Relaxed structures: Sn2TeSe6

One point defect at a time was put into a sheet of Sn2TeSe6: Sn-on-Se antisite (next to 1 Sn and 2 Te); Se-on-Sn antisite; Te-on-Sn antisite. The perfect cell has 27 atoms. Its lattice was held, and the atoms relaxed.

A sheet of Sn2TeSe6, relaxed in HSE06:
27
Lattice="8.7249 7.5923 0 -10.9311 3.7786 0 0 0 16.3664" pbc="T T F"
Se 0.798 2.121 6.561
Se -2.99 3.353 6.599
Se -6.559 4.627 6.628
Se 3.636 4.639 6.628
Se 0.063 5.912 6.561
Se -3.725 7.143 6.599
Se 6.47 7.155 6.599
Se 2.901 8.429 6.628
Se -0.673 9.702 6.561
Te 0 0 8.183
Sn -7.272 2.522 8.184
Te -0.735 3.79 8.183
Sn -4.395 5.047 8.183
Sn 5.801 5.058 8.183
Sn -8.007 6.312 8.184
Sn 2.189 6.324 8.184
Te -1.471 7.581 8.183
Sn 5.065 8.849 8.183
Se -5.107 2.942 9.739
Se -5.843 6.732 9.739
Se 4.353 6.744 9.739
Se -1.534 1.669 9.806
Se -8.677 4.216 9.768
Se 1.519 4.228 9.768
Se -2.269 5.459 9.806
Se 0.784 8.018 9.768
Se -3.004 9.25 9.806

A sheet of Sn2TeSe6, relaxed in PBEsol:
27
Lattice="8.6585 7.5533 0 -10.8549 3.7673 0 0 0 16.3664" pbc="T T F"
Se 0.787 2.11 6.537
Se 0.055 5.884 6.537
Se -0.677 9.658 6.537
Se -2.971 3.339 6.577
Se -6.515 4.609 6.602
Se 3.608 4.616 6.602
Se -3.703 7.113 6.577
Se 6.419 7.119 6.577
Se 2.876 8.389 6.602
Te 0 0 8.183
Sn -7.221 2.514 8.182
Te -0.732 3.774 8.183
Sn -4.366 5.026 8.185
Sn 5.757 5.033 8.185
Sn -7.953 6.288 8.182
Sn 2.169 6.294 8.182
Te -1.464 7.547 8.183
Sn 5.025 8.806 8.185
Se -1.519 1.663 9.829
Se -5.072 2.932 9.765
Se -8.616 4.202 9.789
Se 1.507 4.208 9.789
Se -2.251 5.437 9.829
Se -5.804 6.705 9.765
Se 4.319 6.711 9.765
Se 0.775 7.981 9.789
Se -2.983 9.21 9.829

A sheet of Sn2TeSe6, relaxed in r2SCAN:
27
Lattice="8.7678 7.6238 0 -10.9826 3.7918 0 0 0 16.3664" pbc="T T F"
Se 0.811 2.132 6.546
Se 0.073 5.937 6.546
Se -0.665 9.742 6.546
Se -3.009 3.365 6.587
Se -6.588 4.644 6.616
Se 3.656 4.658 6.616
Se -3.747 7.17 6.587
Se 6.497 7.183 6.587
Se 2.918 8.463 6.616
Te 0 0 8.183
Sn -7.303 2.531 8.184
Te -0.738 3.805 8.183
Sn -4.418 5.066 8.183
Sn 5.827 5.079 8.183
Sn -8.042 6.337 8.184
Sn 2.203 6.35 8.184
Te -1.477 7.61 8.183
Sn 5.089 8.884 8.183
Se -1.549 1.674 9.821
Se -5.133 2.953 9.75
Se -8.712 4.232 9.78
Se 1.533 4.246 9.78
Se -2.288 5.479 9.821
Se -5.871 6.758 9.75
Se 4.373 6.771 9.75
Se 0.794 8.051 9.78
Se -3.026 9.284 9.821

A sheet of Sn2TeSe6, relaxed in r2SCAN+D3(BJ):
27
Lattice="8.7246 7.5893 0 -10.9297 3.776 0 0 0 16.3664" pbc="T T F"
Se 0.804 2.122 6.54
Se 0.069 5.91 6.54
Se -0.666 9.699 6.54
Se -2.994 3.35 6.583
Se -6.557 4.624 6.613
Se 3.638 4.637 6.613
Se -3.729 7.139 6.583
Se 6.466 7.151 6.583
Se 2.903 8.425 6.613
Te 0 0 8.183
Sn -7.269 2.521 8.183
Te -0.735 3.788 8.183
Sn -4.395 5.044 8.183
Sn 5.799 5.056 8.183
Sn -8.005 6.309 8.183
Sn 2.19 6.322 8.183
Te -1.47 7.577 8.183
Sn 5.064 8.845 8.183
Se -1.54 1.667 9.826
Se -5.108 2.94 9.753
Se -8.671 4.214 9.784
Se 1.524 4.227 9.784
Se -2.275 5.455 9.826
Se -5.843 6.729 9.753
Se 4.352 6.741 9.753
Se 0.789 8.015 9.784
Se -3.01 9.244 9.826

A neutral Sn-on-Se antisite (next to 1 Sn and 2 Te) in a sheet of Sn2TeSe6, 27-atom cell, relaxed in HSE06:
27
Lattice="8.7249 7.5923 0 -10.9311 3.7786 0 0 0 16.3664" pbc="T T F"
Sn 0.448 2.053 6.318
Se -6.499 4.512 6.503
Se 3.65 4.767 6.503
Se 0.121 5.904 6.525
Se -3.719 7.144 6.478
Se -0.622 9.731 6.525
Se -2.929 3.376 6.69
Se 6.535 7.156 6.69
Se 2.963 8.441 6.67
Sn 2.829 2.515 7.971
Te -1.326 7.609 7.955
Sn -4.451 5.102 8.1
Sn -5.162 8.765 8.1
Sn -3.599 1.268 8.222
Sn -7.183 2.555 8.198
Sn 2.283 6.327 8.198
Te -10.852 3.767 8.404
Te -0.666 3.83 8.404
Se -6.109 6.681 9.572
Se 0.806 8.022 9.692
Se -5.005 3.005 9.767
Se -8.601 4.136 9.825
Se 1.559 4.33 9.825
Se 4.472 6.724 9.767
Se -1.403 1.694 9.916
Se -2.714 6.144 10.063
Se -3.161 8.448 10.063

A neutral Sn-on-Se antisite (next to 1 Sn and 2 Te) in a sheet of Sn2TeSe6, 27-atom cell, relaxed in PBEsol:
27
Lattice="8.6585 7.5533 0 -10.8549 3.7673 0 0 0 16.3664" pbc="T T F"
Sn 0.333 2.022 6.352
Se -3.691 7.115 6.431
Se -6.466 4.497 6.465
Se 3.611 4.739 6.465
Se 0.126 5.774 6.52
Se -0.652 9.786 6.52
Se 2.941 8.402 6.648
Se -2.863 3.349 6.679
Se 6.523 7.15 6.679
Te -1.342 7.571 7.93
Sn 2.781 2.497 7.975
Sn -4.429 5.077 8.072
Sn -5.137 8.73 8.072
Sn -7.147 2.552 8.191
Sn 2.253 6.287 8.191
Sn -3.574 1.264 8.255
Te -10.792 3.749 8.462
Te -0.681 3.814 8.462
Se -6.043 6.659 9.579
Se 0.786 7.984 9.705
Se -4.973 3.016 9.784
Se 4.442 6.67 9.784
Se -8.508 4.149 9.865
Se 1.587 4.297 9.865
Se -1.457 1.675 10
Se -2.62 6.102 9.999
Se -3.076 8.455 9.999

A neutral Sn-on-Se antisite (next to 1 Sn and 2 Te) in a sheet of Sn2TeSe6, 27-atom cell, relaxed in r2SCAN:
27
Lattice="8.7678 7.6238 0 -10.9826 3.7918 0 0 0 16.3664" pbc="T T F"
Sn 0.504 2.072 6.303
Se -6.534 4.541 6.504
Se 3.668 4.774 6.504
Se 0.135 5.918 6.503
Se -3.747 7.17 6.48
Se -0.615 9.783 6.503
Se -2.952 3.396 6.675
Se 6.561 7.176 6.675
Se 2.984 8.476 6.663
Sn 2.836 2.524 8.018
Te -1.338 7.637 7.963
Sn -4.484 5.117 8.108
Sn -5.198 8.798 8.108
Sn -3.617 1.272 8.235
Sn -7.221 2.567 8.198
Sn 2.292 6.348 8.198
Te -10.918 3.774 8.359
Te -0.685 3.846 8.359
Se -6.124 6.709 9.603
Se 0.82 8.056 9.708
Se -5.035 3.017 9.783
Se -8.645 4.154 9.831
Se 1.565 4.344 9.831
Se 4.489 6.748 9.783
Se -1.439 1.695 9.911
Se -2.697 6.171 10.072
Se -3.147 8.489 10.072

A neutral Sn-on-Se antisite (next to 1 Sn and 2 Te) in a sheet of Sn2TeSe6, 27-atom cell, relaxed in r2SCAN+D3(BJ):
27
Lattice="8.7246 7.5893 0 -10.9297 3.776 0 0 0 16.3664" pbc="T T F"
Sn 0.497 2.062 6.304
Se -6.506 4.526 6.504
Se 3.648 4.748 6.504
Se 0.133 5.882 6.497
Se -3.725 7.139 6.472
Se -0.617 9.748 6.497
Se -2.938 3.379 6.669
Se 6.529 7.145 6.669
Se 2.966 8.438 6.659
Sn 2.818 2.512 8.024
Te -1.334 7.603 7.954
Sn -4.459 5.095 8.108
Sn -5.17 8.761 8.108
Sn -3.6 1.267 8.234
Sn -7.189 2.556 8.199
Sn 2.278 6.319 8.199
Te -10.869 3.757 8.365
Te -0.686 3.829 8.365
Se -6.091 6.68 9.608
Se 0.814 8.02 9.71
Se -5.008 3.006 9.785
Se -8.607 4.135 9.84
Se 1.554 4.324 9.84
Se 4.469 6.717 9.785
Se -1.436 1.687 9.92
Se -2.671 6.139 10.066
Se -3.122 8.461 10.066

A neutral Se-on-Sn antisite in a sheet of Sn2TeSe6, 27-atom cell, relaxed in HSE06:
27
Lattice="8.7249 7.5923 0 -10.9311 3.7786 0 0 0 16.3664" pbc="T T F"
Se 0.09 5.843 6.546
Se -0.673 9.776 6.546
Se 0.696 2.102 6.57
Se -2.927 3.363 6.589
Se -6.536 4.624 6.64
Se 3.657 4.65 6.64
Se -3.743 7.14 6.608
Se 6.532 7.169 6.589
Se 2.919 8.432 6.618
Te 0.004 0.048 8.113
Sn -7.272 2.548 8.147
Te -0.714 3.747 8.113
Sn -4.41 5.02 8.147
Sn 5.777 5.077 8.147
Sn 2.198 6.3 8.147
Te -1.54 7.567 8.249
Sn 5.062 8.848 8.202
Se -7.946 6.324 8.388
Se -5.107 2.939 9.733
Se -5.934 6.715 9.744
Se 4.352 6.748 9.733
Se -1.565 1.663 9.791
Se 1.625 4.154 9.792
Se -8.606 4.324 9.792
Se -2.349 5.524 9.805
Se 0.784 8.018 9.756
Se -3.055 9.16 9.805

A neutral Se-on-Sn antisite in a sheet of Sn2TeSe6, 27-atom cell, relaxed in PBEsol:
27
Lattice="8.6585 7.5533 0 -10.8549 3.7673 0 0 0 16.3664" pbc="T T F"
Se 0.048 5.882 6.545
Se -0.685 9.657 6.545
Se 0.828 2.118 6.564
Se -2.967 3.352 6.574
Se 3.592 4.562 6.615
Se -6.55 4.653 6.615
Se -3.698 7.114 6.589
Se 6.429 7.109 6.574
Se 2.875 8.389 6.592
Te 0.022 0.018 8.188
Sn -7.227 2.525 8.173
Te -0.706 3.765 8.188
Sn -4.378 5.027 8.183
Sn 5.746 5.027 8.183
Se -7.94 6.291 8.185
Sn 2.168 6.282 8.173
Te -1.475 7.545 8.21
Sn 5.034 8.808 8.164
Se -5.073 2.927 9.75
Se -5.869 6.692 9.744
Se 4.316 6.715 9.75
Se -1.519 1.663 9.826
Se 1.55 4.165 9.774
Se -8.592 4.258 9.774
Se -2.267 5.439 9.837
Se 0.782 7.983 9.793
Se -2.997 9.202 9.837

A neutral Se-on-Sn antisite in a sheet of Sn2TeSe6, 27-atom cell, relaxed in r2SCAN:
27
Lattice="8.7678 7.6238 0 -10.9826 3.7918 0 0 0 16.3664" pbc="T T F"
Se 0.809 2.131 6.562
Se -3.003 3.373 6.581
Se 3.648 4.624 6.629
Se -6.609 4.673 6.629
Se 0.077 5.927 6.551
Se -3.749 7.17 6.597
Se 6.506 7.178 6.581
Se 2.919 8.463 6.611
Se -0.665 9.753 6.551
Te 0.026 0.024 8.178
Sn -7.309 2.539 8.177
Te -0.705 3.793 8.178
Sn -4.423 5.06 8.177
Sn 5.82 5.082 8.177
Se -8.015 6.342 8.202
Sn 2.2 6.341 8.177
Te -1.496 7.607 8.213
Sn 5.1 8.886 8.168
Se -5.132 2.949 9.738
Se -5.933 6.746 9.73
Se 4.372 6.774 9.738
Se -1.548 1.674 9.816
Se 1.567 4.217 9.773
Se -8.691 4.272 9.773
Se -2.312 5.495 9.828
Se 0.796 8.051 9.785
Se -3.042 9.26 9.828

A neutral Se-on-Sn antisite in a sheet of Sn2TeSe6, 27-atom cell, relaxed in r2SCAN+D3(BJ):
27
Lattice="8.7246 7.5893 0 -10.9297 3.776 0 0 0 16.3664" pbc="T T F"
Se 0.074 5.9 6.544
Se -0.665 9.71 6.544
Se 0.797 2.12 6.555
Se -2.987 3.358 6.575
Se 3.629 4.599 6.627
Se -6.579 4.656 6.627
Se -3.729 7.139 6.594
Se 6.476 7.146 6.575
Se 2.904 8.425 6.608
Te 0.027 0.025 8.175
Sn -7.276 2.529 8.177
Te -0.7 3.775 8.175
Sn -4.399 5.037 8.175
Sn 5.794 5.062 8.175
Se -7.972 6.315 8.208
Sn 2.187 6.312 8.177
Te -1.49 7.573 8.217
Sn 5.076 8.847 8.168
Se -5.107 2.937 9.741
Se -5.91 6.716 9.732
Se 4.352 6.744 9.741
Se -1.537 1.667 9.82
Se 1.558 4.198 9.779
Se -8.65 4.254 9.779
Se -2.301 5.473 9.834
Se 0.79 8.015 9.791
Se -3.027 9.217 9.834

A neutral Te-on-Sn antisite in a sheet of Sn2TeSe6, 27-atom cell, relaxed in HSE06:
27
Lattice="8.7249 7.5923 0 -10.9311 3.7786 0 0 0 16.3664" pbc="T T F"
Se 0.666 2.096 6.51
Se -2.965 3.358 6.596
Se -6.507 4.573 6.601
Se 3.665 4.708 6.601
Se 0.064 5.902 6.556
Se -3.728 7.143 6.606
Se 6.495 7.159 6.596
Se 2.906 8.43 6.626
Se -0.675 9.711 6.556
Te -0.007 0.007 8.163
Sn -7.272 2.518 8.18
Te -0.739 3.781 8.163
Sn -4.384 5.037 8.182
Sn 5.807 5.072 8.182
Te -8.005 6.313 8.216
Sn 2.186 6.328 8.18
Te -1.483 7.578 8.195
Sn 5.069 8.849 8.187
Se -5.1 2.939 9.737
Se 4.358 6.75 9.737
Se -1.535 1.669 9.799
Se -8.677 4.161 9.815
Se 1.499 4.279 9.815
Se -2.279 5.474 9.807
Se -5.815 6.738 9.766
Se 0.786 8.019 9.767
Se -3.009 9.232 9.807

A neutral Te-on-Sn antisite in a sheet of Sn2TeSe6, 27-atom cell, relaxed in PBEsol:
27
Lattice="8.6585 7.5533 0 -10.8549 3.7673 0 0 0 16.3664" pbc="T T F"
Se 0.693 2.092 6.489
Se 0.045 5.888 6.537
Se -0.685 9.65 6.537
Se -2.957 3.347 6.573
Se -6.477 4.564 6.572
Se 3.626 4.672 6.572
Se -3.697 7.114 6.584
Se 6.436 7.117 6.573
Se 2.878 8.39 6.594
Sn -7.221 2.507 8.179
Te -0.736 3.774 8.182
Sn -4.357 5.022 8.188
Sn 5.763 5.04 8.188
Te -7.967 6.285 8.186
Sn 2.167 6.302 8.179
Te -1.466 7.547 8.193
Te 8.655 7.551 8.182
Sn 5.032 8.807 8.176
Se -1.515 1.664 9.826
Se -5.066 2.927 9.759
Se -8.628 4.136 9.833
Se 1.471 4.265 9.833
Se -2.25 5.433 9.836
Se -5.758 6.714 9.791
Se 4.323 6.718 9.759
Se 0.782 7.983 9.792
Se -2.984 9.214 9.836

A neutral Te-on-Sn antisite in a sheet of Sn2TeSe6, 27-atom cell, relaxed in r2SCAN:
27
Lattice="8.7678 7.6238 0 -10.9826 3.7918 0 0 0 16.3664" pbc="T T F"
Se 0.698 2.11 6.487
Se 0.069 5.939 6.542
Se -0.668 9.738 6.542
Se -2.994 3.369 6.584
Se -6.542 4.59 6.587
Se 3.678 4.725 6.587
Se -3.746 7.17 6.592
Se 6.513 7.184 6.584
Se 2.922 8.464 6.614
Sn -7.302 2.523 8.183
Te -0.743 3.803 8.173
Sn -4.407 5.059 8.187
Sn 5.834 5.089 8.187
Te -8.053 6.334 8.195
Sn 2.2 6.358 8.183
Te -1.48 7.61 8.187
Te 8.762 7.624 8.173
Sn 5.093 8.885 8.183
Se -5.126 2.949 9.749
Se 4.378 6.777 9.749
Se -1.544 1.675 9.816
Se -8.724 4.159 9.827
Se 1.494 4.309 9.827
Se -2.288 5.479 9.823
Se -5.823 6.767 9.78
Se 0.798 8.052 9.781
Se -3.026 9.284 9.823

A neutral Te-on-Sn antisite in a sheet of Sn2TeSe6, 27-atom cell, relaxed in r2SCAN+D3(BJ):
27
Lattice="8.7246 7.5893 0 -10.9297 3.776 0 0 0 16.3664" pbc="T T F"
Se 0.696 2.101 6.481
Se 0.065 5.913 6.537
Se -0.668 9.694 6.537
Se -2.979 3.355 6.58
Se -6.513 4.572 6.584
Se 3.659 4.701 6.584
Se -3.727 7.139 6.589
Se 6.482 7.152 6.58
Se 2.906 8.426 6.611
Sn -7.269 2.513 8.183
Te -0.739 3.787 8.173
Sn -4.385 5.038 8.187
Sn 5.807 5.065 8.187
Te -8.016 6.307 8.196
Sn 2.188 6.329 8.183
Te -1.473 7.576 8.188
Te 8.72 7.59 8.173
Sn 5.07 8.846 8.182
Se -1.534 1.668 9.82
Se -5.101 2.937 9.751
Se -8.684 4.142 9.833
Se 1.485 4.289 9.833
Se -2.274 5.454 9.828
Se -5.796 6.738 9.783
Se 4.357 6.747 9.751
Se 0.793 8.016 9.785
Se -3.01 9.245 9.828
